Relaxed structures: Ti5Se4

In Ti5Se4, one Ti atom in 15 (12-fold site) was replaced by Mg, In or Ta. All runs used one cell of 27 atoms, in which the atoms and the lattice relaxed.

Mg substituting for Ti (12-fold site) in Ti5Se4 (I4/m), 1 in 15, relaxed in r2SCAN:
{"group": "I4/m", "cell": {"a": 9.681, "c": 10.569}, "sites": [["Mg", "2a", 0, 0, 0], ["Se", "8h", 0.0605, 0.2712, 0], ["Se", "16i", 0.0582, 0.2719, 0.3345], ["Ti", "4e", 0, 0, 0.3359], ["Ti", "8h", 0.1274, 0.8063, 0.5], ["Ti", "16i", 0.1292, 0.8043, 0.1726]]}

Mg substituting for Ti (12-fold site) in Ti5Se4 (I4/m), 1 in 15, relaxed in PBEsol:
{"group": "I4/m", "cell": {"a": 9.611, "c": 10.314}, "sites": [["Mg", "2a", 0, 0, 0], ["Se", "8h", 0.0588, 0.2763, 0], ["Se", "16i", 0.0566, 0.273, 0.3336], ["Ti", "4e", 0, 0, 0.3339], ["Ti", "8h", 0.1285, 0.8065, 0.5], ["Ti", "16i", 0.1302, 0.8033, 0.1701]]}

Mg substituting for Ti (12-fold site) in Ti5Se4 (I4/m), 1 in 15, relaxed in HSE06:
{"group": "I4/m", "cell": {"a": 9.601, "c": 10.492}, "sites": [["Mg", "2a", 0, 0, 0], ["Se", "8h", 0.0578, 0.2741, 0], ["Se", "16i", 0.0561, 0.2728, 0.3344], ["Ti", "4e", 0, 0, 0.3361], ["Ti", "8h", 0.13, 0.806, 0.5], ["Ti", "16i", 0.132, 0.8042, 0.1715]]}

In substituting for Ti (12-fold site) in Ti5Se4 (I4/m), 1 in 15, relaxed in r2SCAN:
{"group": "I4/m", "cell": {"a": 9.796, "c": 10.318}, "sites": [["In", "2a", 0, 0, 0], ["Se", "8h", 0.065, 0.2969, 0], ["Se", "16i", 0.0597, 0.2648, 0.3292], ["Ti", "4e", 0, 0, 0.3152], ["Ti", "8h", 0.124, 0.8111, 0.5], ["Ti", "16i", 0.1296, 0.7995, 0.1576]]}

In substituting for Ti (12-fold site) in Ti5Se4 (I4/m), 1 in 15, relaxed in PBEsol:
{"group": "I4/m", "cell": {"a": 9.701, "c": 10.121}, "sites": [["In", "2a", 0, 0, 0], ["Se", "8h", 0.0627, 0.2983, 0], ["Se", "16i", 0.0577, 0.2675, 0.3294], ["Ti", "4e", 0, 0, 0.3185], ["Ti", "8h", 0.1253, 0.8104, 0.5], ["Ti", "16i", 0.1306, 0.7997, 0.1589]]}

In substituting for Ti (12-fold site) in Ti5Se4 (I4/m), 1 in 15, relaxed in HSE06:
{"group": "I4/m", "cell": {"a": 9.715, "c": 10.241}, "sites": [["In", "2a", 0, 0, 0], ["Se", "8h", 0.0626, 0.2967, 0], ["Se", "16i", 0.0568, 0.2668, 0.3297], ["Ti", "4e", 0, 0, 0.3169], ["Ti", "8h", 0.1273, 0.8109, 0.5], ["Ti", "16i", 0.133, 0.7993, 0.1595]]}

Ta substituting for Ti (12-fold site) in Ti5Se4 (I4/m), 1 in 15, relaxed in r2SCAN:
{"group": "I4/m", "cell": {"a": 9.702, "c": 10.457}, "sites": [["Se", "8h", 0.0582, 0.2765, 0], ["Se", "16i", 0.0582, 0.2705, 0.3327], ["Ta", "2a", 0, 0, 0], ["Ti", "4e", 0, 0, 0.3311], ["Ti", "8h", 0.1278, 0.8074, 0.5], ["Ti", "16i", 0.1276, 0.8061, 0.1645]]}

Ta substituting for Ti (12-fold site) in Ti5Se4 (I4/m), 1 in 15, relaxed in PBEsol:
{"group": "I4/m", "cell": {"a": 9.61, "c": 10.263}, "sites": [["Se", "8h", 0.0565, 0.2783, 0], ["Se", "16i", 0.0564, 0.2728, 0.3329], ["Ta", "2a", 0, 0, 0], ["Ti", "4e", 0, 0, 0.3317], ["Ti", "8h", 0.1288, 0.8069, 0.5], ["Ti", "16i", 0.1289, 0.8058, 0.165]]}

Ta substituting for Ti (12-fold site) in Ti5Se4 (I4/m), 1 in 15, relaxed in HSE06:
{"group": "I4/m", "cell": {"a": 9.636, "c": 10.353}, "sites": [["Se", "8h", 0.0556, 0.2772, 0], ["Se", "16i", 0.0554, 0.2715, 0.3327], ["Ta", "2a", 0, 0, 0], ["Ti", "4e", 0, 0, 0.3306], ["Ti", "8h", 0.1311, 0.8069, 0.5], ["Ti", "16i", 0.1313, 0.8053, 0.1648]]}
